Monoclinic Sn2CdZnO4 from first principles

Sn2CdZnO4 was built from Mg2CdZnO4 (Cm; itself made from ZnO by substitution) by replacing Mg by Sn.

Our DFT code relaxed the cell in PBE, with our DFT code's soft PAW datasets, plane waves to 420 eV, Gaussian smearing of 0.1 eV. That geometry also served for PBEsol (VASP). A copy was also relaxed with the machine-learned potential PET-OMat-S and r2SCAN (our DFT code).

Computing times, on virtual CPUs of a shared Intel Xeon (Granite Rapids) server
Method | k-points | One run
PBE (our DFT code) | 11×7×11 | 73 s on 6 CPUs
PBEsol (VASP) | 11×7×11 | not given
r2SCAN (our DFT code) | 11×7×11 | 2.2 min on 6 CPUs
HSE06+D3(BJ) (our DFT code) | 6×4×6 | 11 min on 4 CPUs
PET-OMat-S | n/a | under 1 s on 1 CPU
One run is the wall time to compute the 8-atom cell from scratch, at fixed geometry with those k-points, plus any analysis of its bands, orbitals and charges, which differs between methods.

An atom moved by 2.2 Å as the cell relaxed, so its bonds may not be those that it was built with. The cell's proportions changed by 50% as it relaxed. In PBEsol, the valence edge lies off the points of symmetry and was only roughly located, which at times puts the hole mass 10% or more off.

The crystal is monoclinic, Cm (No. 8), with a = 15.459 Å, b = 3.362 Å, c = 5.847 Å, β = 101.1°. Its sites are O 2a (0.9884, 0, 0.345), 2a (0.9029, 0, 0.797), 2a (0.5708, 0, 0.843), 2a (0.2373, 0, 0.832); Sn 2a (0.3303, 0, 0.604), 2a (0.7033, 0, 0.029); Zn 2a (0.0256, 0, 0.671); Cd 2a (0.4808, 0, 0.119). Zn has 4 O at 1.88 to 2.16 Å; Cd has 5 O at 2.13 to 2.64 Å; Sn has 3 O at 2.13 to 2.21 Å.

At 0 K, PET-OMat-S finds a vibration that is very soft or unstable.

Property | Method and value
Band gap (eV) | r2SCAN gives 1.49, PBEsol gives 0.99
Formation energy (eV/atom) | PBE gives −1.136
Volume per atom (Å³) | PBE gives 18.64, PET-OMat-S gives 18.56, r2SCAN gives 17.51
Harmonic-mean electron mass (m_e) | PBEsol gives 0.303
Harmonic-mean hole mass (m_e) | PBEsol gives 0.94